Crystal record: Zr4CN3 (P-3m1)

This crystal was built from Nb4CN3 (P-3m1; itself made from NbN by substitution) by replacing Nb by Zr.

The geometry is from r2SCAN (our DFT code, 500 eV cutoff) under symmetry constraints. Values from PBEsol (our DFT code) follow a separate relaxation.

Computing times, on virtual CPUs of a shared AMD EPYC server
Method | k-points | One run
r2SCAN (our DFT code) | 15×15×4 | 34 s on 1 CPU
PBEsol (our DFT code) | 15×15×4 | 30 s on 1 CPU
r2SCAN+SOC (our DFT code) | 15×15×4 | 1.9 min on 1 CPU
r2SCAN-L (VASP) | 15×15×4 | not given
HSE06 (our DFT code) | 12×12×3 | 35 s on 4 CPUs
HISS (our DFT code) | 12×12×3 | 32 s on 4 CPUs
One run is the wall time to compute the 8-atom cell from scratch, at fixed geometry with those k-points, plus any analysis of its bands, orbitals and charges, which differs between methods.

The formation energy's elemental references include diamond-cubic C. The resistivity is only the part that phonons cause in a perfect, ordered crystal, by the Boltzmann equation with harmonic phonons and no thermal expansion. In tests, half of 74 compounds measured 1.1 to 2 times r2SCAN's value, or 1.2 to 2.1 times PBEsol's, in part from their defects. A quarter measured more, carbides often several times as much, and a few about a third less than was computed. The mean over directions is the inverse of the mean conductivity, and is near a polycrystal's value.

data_Zr4CN3
_symmetry_space_group_name_H-M 'P-3m1'
_symmetry_Int_Tables_number 164
_cell_length_a 3.21
_cell_length_b 3.21
_cell_length_c 11.042
_cell_angle_alpha 90
_cell_angle_beta 90
_cell_angle_gamma 120
loop_
_atom_site_label
_atom_site_fract_x
_atom_site_fract_y
_atom_site_fract_z
C1 0 0 0.5
N1 0 0 0
N2 0 0 0.2455
Zr1 0.6667 0.3333 0.1242
Zr2 0.3333 0.6667 0.377

Formation energy (eV/atom): r2SCAN gives −1.644, PBEsol gives −1.603
Volume per atom (Å³): r2SCAN gives 12.32, PBEsol gives 12.03
Resistivity from phonons at 300 K (mean over directions), in μΩ cm: r2SCAN gives 25.0, PBEsol gives 19.1
Bulk modulus (GPa): PBEsol gives 253

It has no band gap in r2SCAN, and the states at the Fermi level are mainly Zr d. It has none in HSE06 or HISS either.

At 0 K, r2SCAN finds no imaginary vibration in a supercell of 400 atoms.